Relaxed structures: InGaNAs

One point defect at a time was put into InGaNAs: As vacancy; Cu interstitial. The perfect cell has 36 atoms. Its lattice was held, and the atoms relaxed.

A neutral As vacancy in InGaNAs (P3m1), 36-atom cell, relaxed in r2SCAN (VASP):
{"group": "R3m", "cell": {"a": 11.3, "c": 18.541}, "sites": [["As", "3a", 0, 0, 0.6336], ["As", "3a", 0, 0, 0.9626], ["As", "18c", 0.0029, 0.3259, 0.2971], ["Ga", "9b", 0.0948, 0.1895, 0.3508], ["Ga", "9b", 0.1089, 0.5545, 0.6797], ["Ga", "9b", 0.1097, 0.5548, 0.3498], ["In", "3a", 0, 0, 0.1389], ["In", "3a", 0, 0, 0.4937], ["In", "3a", 0, 0, 0.8193], ["In", "18c", 0.0002, 0.3328, 0.4869], ["N", "9b", 0.1088, 0.2177, 0.4556], ["N", "9b", 0.1102, 0.5551, 0.4547], ["N", "9b", 0.1103, 0.5551, 0.7867]]}

A neutral Cu interstitial in InGaNAs (P3m1), 36-atom cell, relaxed in r2SCAN (VASP):
{"group": "R3m", "cell": {"a": 11.3, "c": 18.541}, "sites": [["As", "9b", 0.0971, 0.5485, 0.8484], ["As", "9b", 0.1096, 0.2193, 0.8506], ["As", "9b", 0.1103, 0.5552, 0.1831], ["Cu", "3a", 0, 0, 0.1748], ["Ga", "9b", 0.2117, 0.1058, 0.5728], ["Ga", "9b", 0.2194, 0.4387, 0.9022], ["Ga", "9b", 0.2217, 0.4434, 0.5702], ["In", "9b", 0.1097, 0.5549, 0.3754], ["In", "9b", 0.1098, 0.5549, 0.7052], ["In", "9b", 0.1108, 0.2215, 0.3729], ["N", "9b", 0.2213, 0.1106, 0.3402], ["N", "9b", 0.2215, 0.1108, 0.6767], ["N", "9b", 0.2221, 0.4442, 0.6752]]}

A neutral Cu interstitial in InGaNAs (P3m1), 36-atom cell, relaxed in PBEsol (Quantum ESPRESSO):
{"group": "R3m", "cell": {"a": 11.238, "c": 18.562}, "sites": [["As", "9b", 0.0953, 0.5476, 0.8479], ["As", "9b", 0.1096, 0.2192, 0.8502], ["As", "9b", 0.1102, 0.5551, 0.1824], ["Cu", "3a", 0, 0, 0.1732], ["Ga", "9b", 0.2101, 0.105, 0.5738], ["Ga", "9b", 0.2197, 0.4395, 0.9021], ["Ga", "9b", 0.2216, 0.4431, 0.5707], ["In", "9b", 0.1096, 0.5548, 0.3757], ["In", "9b", 0.11, 0.555, 0.7052], ["In", "9b", 0.1106, 0.2212, 0.3725], ["N", "9b", 0.2213, 0.1106, 0.3402], ["N", "9b", 0.2214, 0.1107, 0.6773], ["N", "9b", 0.222, 0.4441, 0.6755]]}
